Relaxed structures: Sc6RuGe2

Films of Sc6RuGe2 with (10-10) faces were cut to different thicknesses. Each has the bulk's composition, and bare surfaces. Indices refer to the conventional cell of the ordered crystal (P-62m). The in-plane lattice was held at the bulk's, and all atoms relaxed.

Sc6RuGe2 (P-62m), relaxed in PBEsol:
{"group": "P-62m", "cell": {"a": 7.201, "c": 3.971}, "sites": [["Ge", "2d", "1/3", "2/3", 0.5], ["Ru", "1a", 0, 0, 0], ["Sc", "3f", 0, 0.5882, 0], ["Sc", "3g", 0, 0.2465, 0.5]]}

The (10-10) surface of Sc6RuGe2 (P-62m), 6.2 Å film, relaxed in r2SCAN:
9
Lattice="7.2582 0 0 0 4.0321 0 0 0 18.1367" pbc="T T F"
Sc 1.803 0 6.679
Ge 0.08 2.016 7.076
Sc 4.643 2.016 7.482
Ru 3.685 0 9.068
Sc 6.704 0 9.068
Sc 1.962 2.016 9.068
Sc 4.643 2.016 10.655
Ge 0.08 2.016 11.061
Sc 1.803 0 11.458

The (10-10) surface of Sc6RuGe2 (P-62m), 6.2 Å film, relaxed in PBEsol:
9
Lattice="7.2012 0 0 0 3.9712 0 0 0 18.1367" pbc="T T F"
Sc 1.809 0 6.699
Ge 0.074 1.986 7.088
Sc 4.6 1.986 7.495
Ru 3.658 0 9.068
Sc 6.641 0 9.068
Sc 1.94 1.986 9.068
Sc 4.6 1.986 10.642
Ge 0.074 1.986 11.049
Sc 1.809 0 11.438

The (10-10) surface of Sc6RuGe2 (P-62m), 12.5 Å film, relaxed in r2SCAN:
18
Lattice="7.2582 0 0 0 4.0321 0 0 0 24.3739" pbc="T T F"
Sc 1.755 0 6.708
Ge 0.014 2.016 7.133
Sc 4.554 2.016 7.364
Ru 3.635 0 8.935
Sc 6.692 0 9.102
Sc 1.892 2.016 9.086
Sc 4.6 2.016 10.489
Ge 0.063 2.016 11.211
Sc 2.199 0 11.675
Sc 5.828 0 12.699
Ge 3.692 2.016 13.163
Sc 0.971 2.016 13.885
Sc 3.063 0 15.272
Sc 5.521 2.016 15.288
Ru 0.006 0 15.439
Sc 0.925 2.016 17.01
Ge 3.643 2.016 17.241
Sc 5.384 0 17.666

The (10-10) surface of Sc6RuGe2 (P-62m), 12.5 Å film, relaxed in PBEsol:
18
Lattice="7.2012 0 0 0 3.9712 0 0 0 24.3739" pbc="T T F"
Sc 1.777 0 6.745
Ge 0.027 1.986 7.16
Sc 4.522 1.986 7.386
Ru 3.625 0 8.921
Sc 6.625 0 9.111
Sc 1.875 1.986 9.124
Sc 4.545 1.986 10.508
Ge 0.049 1.986 11.21
Sc 2.16 0 11.688
Sc 5.761 0 12.686
Ge 3.65 1.986 13.164
Sc 0.944 1.986 13.866
Sc 5.475 1.986 15.25
Sc 3.024 0 15.263
Ru 0.024 0 15.453
Sc 0.922 1.986 16.988
Ge 3.628 1.986 17.214
Sc 5.377 0 17.628

The (10-10) surface of Sc6RuGe2 (P-62m), 18.7 Å film, relaxed in r2SCAN:
27
Lattice="7.2582 0 0 0 4.0321 0 0 0 30.611" pbc="T T F"
Sc 1.728 0 6.68
Ge 7.248 2.016 7.097
Sc 4.53 2.016 7.347
Ru 3.612 0 8.924
Sc 6.652 0 9.067
Sc 1.866 2.016 9.059
Sc 4.571 2.016 10.485
Ge 0.025 2.016 11.153
Sc 2.191 0 11.633
Sc 5.802 0 12.712
Ge 3.689 2.016 13.187
Sc 0.95 2.016 13.765
Ru 0.053 0 15.306
Sc 3.054 0 15.306
Sc 5.518 2.016 15.306
Sc 0.95 2.016 16.846
Ge 3.689 2.016 17.424
Sc 5.802 0 17.899
Sc 2.191 0 18.978
Ge 0.025 2.016 19.458
Sc 4.571 2.016 20.126
Sc 6.652 0 21.544
Sc 1.866 2.016 21.552
Ru 3.612 0 21.687
Sc 4.53 2.016 23.264
Ge 7.248 2.016 23.514
Sc 1.728 0 23.931

The (10-10) surface of Sc6RuGe2 (P-62m), 18.7 Å film, relaxed in PBEsol:
27
Lattice="7.2012 0 0 0 3.9712 0 0 0 30.611" pbc="T T F"
Sc 1.756 0 6.747
Ge 0.007 1.986 7.155
Sc 4.502 1.986 7.393
Ru 3.606 0 8.934
Sc 6.591 0 9.103
Sc 1.855 1.986 9.125
Sc 4.521 1.986 10.527
Ge 0.015 1.986 11.181
Sc 2.158 0 11.677
Sc 5.745 0 12.731
Ge 3.651 1.986 13.206
Sc 0.931 1.986 13.776
Ru 0.044 0 15.306
Sc 3.025 0 15.306
Sc 5.465 1.986 15.306
Sc 0.931 1.986 16.835
Ge 3.651 1.986 17.405
Sc 5.745 0 17.88
Sc 2.158 0 18.934
Ge 0.015 1.986 19.43
Sc 4.521 1.986 20.084
Sc 6.591 0 21.508
Sc 1.855 1.986 21.486
Ru 3.606 0 21.677
Sc 4.502 1.986 23.218
Ge 0.007 1.986 23.456
Sc 1.756 0 23.864
